Relaxed structures: C10H8FNO2S

In C10H8FNO2S, every F atom was replaced by Cl or Br. Each began in the structure of C10H8FNO2S, and the atoms and the lattice relaxed within its symmetry.

C10H8FNO2S (P-1), relaxed in HSE06+D3 (VASP):
{"group": "P-1", "cell": {"a": 7.23, "b": 8.435, "c": 8.571, "alpha": 73.02, "beta": 82.65, "gamma": 73.04}, "sites": [["C", "2i", 0.0749, 0.7488, 0.2165], ["C", "2i", 0.0986, 0.5888, 0.1923], ["C", "2i", 0.1407, 0.7625, 0.3562], ["C", "2i", 0.1921, 0.4432, 0.3089], ["C", "2i", 0.2313, 0.616, 0.4723], ["C", "2i", 0.2593, 0.455, 0.4487], ["C", "2i", 0.3601, 0.8274, 0.7713], ["C", "2i", 0.4109, 0.9588, 0.8242], ["C", "2i", 0.4228, 0.325, 0.9863], ["C", "2i", 0.4476, 0.2191, 0.1494], ["F", "2i", 0.3187, 0.999, 0.9618], ["H", "2i", 0.0037, 0.8629, 0.1262], ["H", "2i", 0.0438, 0.5781, 0.0852], ["H", "2i", 0.1191, 0.8882, 0.375], ["H", "2i", 0.2508, 0.7683, 0.8416], ["H", "2i", 0.279, 0.6235, 0.5838], ["H", "2i", 0.3287, 0.3404, 0.5394], ["H", "2i", 0.3683, 0.8431, 0.6411], ["H", "2i", 0.4531, 0.0658, 0.7376], ["N", "2i", 0.3969, 0.4099, 0.8542], ["O", "2i", 0.0789, 0.2422, 0.1844], ["O", "2i", 0.2786, 0.1104, 0.4258], ["S", "2i", 0.2306, 0.2409, 0.2764]]}

C10H8FNO2S (P-1), relaxed in rVV10 (our DFT code):
{"group": "P-1", "cell": {"a": 7.195, "b": 8.383, "c": 8.509, "alpha": 72.84, "beta": 82.21, "gamma": 73.59}, "sites": [["C", "2i", 0.0733, 0.7538, 0.2156], ["C", "2i", 0.0964, 0.5916, 0.1916], ["C", "2i", 0.14, 0.7685, 0.3566], ["C", "2i", 0.1902, 0.4452, 0.3102], ["C", "2i", 0.2314, 0.6208, 0.4743], ["C", "2i", 0.2589, 0.4575, 0.4511], ["C", "2i", 0.3543, 0.829, 0.7738], ["C", "2i", 0.4072, 0.9626, 0.8264], ["C", "2i", 0.4271, 0.3249, 0.9808], ["C", "2i", 0.4522, 0.2175, 0.1454], ["F", "2i", 0.3126, 0.0045, 0.9672], ["H", "2i", 0.0016, 0.8686, 0.1243], ["H", "2i", 0.0408, 0.5798, 0.0839], ["H", "2i", 0.1189, 0.8957, 0.3752], ["H", "2i", 0.2426, 0.7692, 0.8454], ["H", "2i", 0.2804, 0.629, 0.5864], ["H", "2i", 0.3288, 0.3423, 0.5429], ["H", "2i", 0.3639, 0.8445, 0.6417], ["H", "2i", 0.4516, 0.0708, 0.7382], ["N", "2i", 0.399, 0.4116, 0.847], ["O", "2i", 0.0736, 0.2391, 0.1827], ["O", "2i", 0.2775, 0.1047, 0.4317], ["S", "2i", 0.2287, 0.2386, 0.2774]]}

C10H8FNO2S (P-1), relaxed in r2SCAN+D3(BJ) (our DFT code):
{"group": "P-1", "cell": {"a": 7.199, "b": 8.372, "c": 8.487, "alpha": 73.2, "beta": 81.94, "gamma": 73.16}, "sites": [["C", "2i", 0.073, 0.7515, 0.2166], ["C", "2i", 0.0973, 0.5895, 0.1928], ["C", "2i", 0.1387, 0.7673, 0.3566], ["C", "2i", 0.1911, 0.4444, 0.3106], ["C", "2i", 0.2298, 0.621, 0.4737], ["C", "2i", 0.2584, 0.458, 0.4506], ["C", "2i", 0.3561, 0.8291, 0.7754], ["C", "2i", 0.4087, 0.9615, 0.8283], ["C", "2i", 0.4255, 0.3248, 0.9826], ["C", "2i", 0.4504, 0.2182, 0.1461], ["F", "2i", 0.3167, 0.0021, 0.9683], ["H", "2i", 0.0016, 0.8653, 0.1259], ["H", "2i", 0.0429, 0.5765, 0.086], ["H", "2i", 0.1166, 0.8943, 0.375], ["H", "2i", 0.246, 0.7698, 0.8477], ["H", "2i", 0.2773, 0.6303, 0.5851], ["H", "2i", 0.3281, 0.3437, 0.5417], ["H", "2i", 0.3657, 0.8439, 0.6439], ["H", "2i", 0.4531, 0.0683, 0.7407], ["N", "2i", 0.398, 0.4107, 0.85], ["O", "2i", 0.0774, 0.2384, 0.1865], ["O", "2i", 0.2815, 0.1079, 0.4299], ["S", "2i", 0.231, 0.2392, 0.2781]]}

C10H8ClNO2S (P-1), relaxed in rVV10 (our DFT code):
{"group": "P-1", "cell": {"a": 7.135, "b": 8.663, "c": 8.853, "alpha": 73.2, "beta": 81.37, "gamma": 87.47}, "sites": [["C", "2i", 0.092, 0.2338, 0.6854], ["C", "2i", 0.1128, 0.2011, 0.5386], ["C", "2i", 0.1587, 0.3791, 0.6964], ["C", "2i", 0.2006, 0.3162, 0.4033], ["C", "2i", 0.2455, 0.4933, 0.5601], ["C", "2i", 0.2673, 0.4625, 0.4122], ["C", "2i", 0.3607, 0.7424, 0.8018], ["C", "2i", 0.4034, 0.7961, 0.9376], ["C", "2i", 0.4393, 0.9991, 0.319], ["C", "2i", 0.4579, 0.1615, 0.2188], ["Cl", "2i", 0.2697, 0.9512, 0.9937], ["H", "2i", 0.0223, 0.1459, 0.7904], ["H", "2i", 0.0601, 0.0885, 0.5301], ["H", "2i", 0.1407, 0.4035, 0.8121], ["H", "2i", 0.2492, 0.8038, 0.7355], ["H", "2i", 0.2956, 0.6083, 0.565], ["H", "2i", 0.3319, 0.5522, 0.3056], ["H", "2i", 0.3784, 0.6142, 0.8133], ["H", "2i", 0.4536, 0.7076, 0.0378], ["N", "2i", 0.4181, 0.8674, 0.401], ["O", "2i", 0.0847, 0.162, 0.2156], ["O", "2i", 0.2681, 0.4226, 0.0879], ["S", "2i", 0.2328, 0.2727, 0.2173]]}

C10H8ClNO2S (P-1), relaxed in r2SCAN+D3(BJ) (our DFT code):
{"group": "P-1", "cell": {"a": 7.167, "b": 8.584, "c": 8.991, "alpha": 73.44, "beta": 80.33, "gamma": 86.8}, "sites": [["C", "2i", 0.0857, 0.2308, 0.6796], ["C", "2i", 0.1126, 0.2007, 0.5342], ["C", "2i", 0.1509, 0.3744, 0.6945], ["C", "2i", 0.2046, 0.3163, 0.4041], ["C", "2i", 0.242, 0.4891, 0.5637], ["C", "2i", 0.27, 0.4607, 0.4172], ["C", "2i", 0.3587, 0.7468, 0.8001], ["C", "2i", 0.4014, 0.8005, 0.9324], ["C", "2i", 0.4383, 0.9986, 0.3203], ["C", "2i", 0.4595, 0.1607, 0.2215], ["Cl", "2i", 0.2719, 0.9587, 0.9869], ["H", "2i", 0.0126, 0.1424, 0.7803], ["H", "2i", 0.0613, 0.0899, 0.5218], ["H", "2i", 0.1278, 0.3973, 0.8088], ["H", "2i", 0.25, 0.8105, 0.7355], ["H", "2i", 0.2904, 0.6029, 0.5719], ["H", "2i", 0.3379, 0.551, 0.3148], ["H", "2i", 0.3748, 0.6181, 0.8116], ["H", "2i", 0.4492, 0.711, 0.0301], ["N", "2i", 0.4146, 0.8677, 0.401], ["O", "2i", 0.0936, 0.171, 0.2155], ["O", "2i", 0.2814, 0.4258, 0.0977], ["S", "2i", 0.2408, 0.2762, 0.2208]]}

C10H8BrNO2S (P-1), relaxed in rVV10 (our DFT code):
{"group": "P-1", "cell": {"a": 7.564, "b": 8.687, "c": 9.091, "alpha": 73.27, "beta": 78.65, "gamma": 68.54}, "sites": [["Br", "2i", 0.2436, 0.0482, 0.9819], ["C", "2i", 0.1007, 0.7424, 0.2988], ["C", "2i", 0.1186, 0.5946, 0.2569], ["C", "2i", 0.1716, 0.733, 0.4333], ["C", "2i", 0.2096, 0.4372, 0.3528], ["C", "2i", 0.2595, 0.575, 0.5289], ["C", "2i", 0.28, 0.4256, 0.4882], ["C", "2i", 0.3467, 0.8214, 0.7625], ["C", "2i", 0.3847, 0.9569, 0.8073], ["C", "2i", 0.4416, 0.3277, 0.0143], ["C", "2i", 0.4682, 0.2219, 0.1667], ["H", "2i", 0.0301, 0.8656, 0.226], ["H", "2i", 0.0606, 0.6009, 0.1538], ["H", "2i", 0.1557, 0.8503, 0.4637], ["H", "2i", 0.2434, 0.763, 0.8331], ["H", "2i", 0.3108, 0.5648, 0.6362], ["H", "2i", 0.3477, 0.3018, 0.5617], ["H", "2i", 0.3603, 0.8304, 0.639], ["H", "2i", 0.4282, 0.0525, 0.7161], ["N", "2i", 0.4175, 0.4135, 0.8904], ["O", "2i", 0.0928, 0.2706, 0.2082], ["O", "2i", 0.2917, 0.1021, 0.4319], ["S", "2i", 0.2454, 0.2464, 0.298]]}

C10H8BrNO2S (P-1), relaxed in r2SCAN+D3(BJ) (our DFT code):
{"group": "P-1", "cell": {"a": 7.678, "b": 8.785, "c": 8.98, "alpha": 73.09, "beta": 77.3, "gamma": 68.15}, "sites": [["Br", "2i", 0.2492, 0.0422, 0.9866], ["C", "2i", 0.0917, 0.7374, 0.299], ["C", "2i", 0.1148, 0.5891, 0.2597], ["C", "2i", 0.1646, 0.7335, 0.4292], ["C", "2i", 0.2129, 0.4369, 0.3538], ["C", "2i", 0.2595, 0.5808, 0.5233], ["C", "2i", 0.2851, 0.4312, 0.4852], ["C", "2i", 0.3481, 0.8198, 0.7665], ["C", "2i", 0.3863, 0.9531, 0.8096], ["C", "2i", 0.4429, 0.3277, 0.0138], ["C", "2i", 0.4689, 0.2233, 0.167], ["H", "2i", 0.0152, 0.8565, 0.228], ["H", "2i", 0.0557, 0.5905, 0.1602], ["H", "2i", 0.1441, 0.8509, 0.4584], ["H", "2i", 0.2468, 0.7628, 0.841], ["H", "2i", 0.3118, 0.5751, 0.6278], ["H", "2i", 0.3577, 0.3114, 0.5579], ["H", "2i", 0.3611, 0.8284, 0.6421], ["H", "2i", 0.4289, 0.0464, 0.7159], ["N", "2i", 0.4186, 0.4125, 0.8899], ["O", "2i", 0.1041, 0.2655, 0.2184], ["O", "2i", 0.3007, 0.109, 0.4379], ["S", "2i", 0.2525, 0.2472, 0.3031]]}
